Computed properties of Zr12Ir2TeSe3 (P-6)

Zr12Ir2TeSe3 was built from Zr6IrTe2 (P-62m) by replacing 75% of the Te by Se in an ordered pattern.

How was it computed?
We optimised the atoms and lattice with plane-wave r2SCAN in VASP, keeping the symmetry. For comparison we relaxed it with PBEsol (VASP) and the machine-learned potential PET-OMat-S.

Computing times, on virtual CPUs of a shared Intel Xeon server
Method | k-points | One run
r2SCAN (VASP) | 5×5×5 | not given
r2SCAN (GPAW) | 5×5×5 | 15 min on 8 CPUs
PBEsol (VASP) | 5×5×5 | not given
PET-OMat-S | n/a | under 1 s on 1 CPU
One run is the wall time to compute the 18-atom cell from scratch, at fixed geometry with those k-points, plus any analysis of its bands, orbitals and charges, which differs between methods.

The density of states is a broadened average over interpolated bands, and can be 20% or more from the value at the Fermi level itself. The k-mesh alone can make changes of about 3% in the density of states, so its trend here is hardly resolved.

What does the calculation predict?
Method | Formation energy (eV/atom) | Volume per atom (Å³) | Bulk modulus (GPa) | Density of states within 0.4 eV of E_F (states/eV per atom)
r2SCAN | −0.884 | 20.50 | n/a | 0.62
PBEsol | −0.843 | 19.87 | n/a | 0.69
PET-OMat-S | −0.747 | 20.65 | 113 | n/a

It has no band gap in r2SCAN, and the states at the Fermi level are mainly Zr d.

What is known of its stability?
At 0 K, PET-OMat-S finds no imaginary vibration at the zone centre. Its r2SCAN energy of mixing from Zr6IrTe2 and Zr6IrSe2 in the P-62m structure is +5 meV/atom.

Where are the atoms?
{"space_group": "P-6 (No. 174)", "abc_angstrom": [7.631, 7.631, 7.315], "angles": [90, 90, 120], "sites": [["Zr", "6l", 0.4181, 0.0094, 0.2544], ["Zr", "3k", 0.2559, 0.2559, 0.5], ["Zr", "3j", 0.2546, 0.2477, 0], ["Se", "1f", 0.6667, 0.3333, 0.5], ["Se", "1e", 0.6667, 0.3333, 0], ["Se", "1d", 0.3333, 0.6667, 0.5], ["Te", "1c", 0.3333, 0.6667, 0], ["Ir", "2g", 0, 0, 0.2533]]}